Relaxed structures: SrNi2As2

One point defect at a time was put into strained SrNi2As2: Ni vacancy; As vacancy; As interstitial. The perfect cell has 25 atoms. Its lattice was held, and the atoms relaxed.

SrNi2As2 (I4/mmm), under +1.2% of biaxial strain in the (001) plane (on the ordered crystal's own axes), relaxed in PBE (VASP):
{"group": "I4/mmm", "cell": {"a": 4.208, "c": 10.339}, "sites": [["As", "4e", 0, 0, 0.3594], ["Ni", "4d", 0, 0.5, 0.25], ["Sr", "2a", 0, 0, 0]]}

A neutral Ni vacancy in SrNi2As2 (I4/mmm), under +1.2% of biaxial strain in the (001) plane (on the ordered crystal's own axes), 25-atom cell, relaxed in PBE (VASP):
{"group": "I-4", "cell": {"a": 9.409, "c": 10.339}, "sites": [["As", "4e", 0, 0, 0.3605], ["As", "8g", 0.0999, 0.7002, 0.1423], ["As", "8g", 0.1024, 0.6993, 0.86], ["Ni", "2d", 0, 0.5, 0.75], ["Ni", "8g", 0.0978, 0.1988, 0.7527], ["Ni", "8g", 0.0999, 0.1989, 0.2522], ["Sr", "2a", 0, 0, 0], ["Sr", "8g", 0.0991, 0.6964, 0.4959]]}

A neutral As vacancy in SrNi2As2 (I4/mmm), under +1.2% of biaxial strain in the (001) plane (on the ordered crystal's own axes), 25-atom cell, relaxed in PBE (VASP):
{"group": "I4", "cell": {"a": 9.409, "c": 10.339}, "sites": [["As", "2a", 0, 0, 0.4259], ["As", "8c", 0.0795, 0.7053, 0.6713], ["As", "8c", 0.1053, 0.7041, 0.9521], ["Ni", "4b", 0, 0.5, 0.054], ["Ni", "8c", 0.1066, 0.184, 0.5531], ["Ni", "8c", 0.1202, 0.253, 0.0301], ["Sr", "2a", 0, 0, 0.8216], ["Sr", "8c", 0.092, 0.7108, 0.2895]]}

A neutral As interstitial in SrNi2As2 (I4/mmm), under +1.2% of biaxial strain in the (001) plane (on the ordered crystal's own axes), 25-atom cell, relaxed in PBE (VASP):
26
Lattice="-2.104 6.312 5.1694 -6.312 -2.104 -5.1694 -6.312 -2.104 5.1694" pbc="T T T"
Ni -8.285 -1.914 -2.564
Ni -6.41 0.288 -2.585
As -6.269 -1.719 -1.359
Sr -4.057 0.256 -0.236
Sr -8.416 0.081 0.208
Sr -8.23 4.225 0.155
As -2.104 2.185 1.362
As -10.541 2.319 1.371
As -10.57 -1.966 1.533
As -6.262 2.128 1.533
Ni -5.731 -0.023 2.254
Ni -11.101 0.185 2.254
Ni -8.457 -2.55 2.49
Ni -8.375 2.712 2.49
Ni -4.11 1.978 2.584
Ni -6.312 4.289 2.655
As -7.57 -0.69 3.425
As -9.262 0.852 3.425
As -3.983 0.002 3.782
As -12.849 0.16 3.782
As -4.251 3.984 3.81
Sr -6.463 2.009 4.933
Sr -10.706 2.249 5.324
As -8.395 4.154 6.54
Ni -6.312 4.289 7.675
Ni -8.547 2.076 7.775
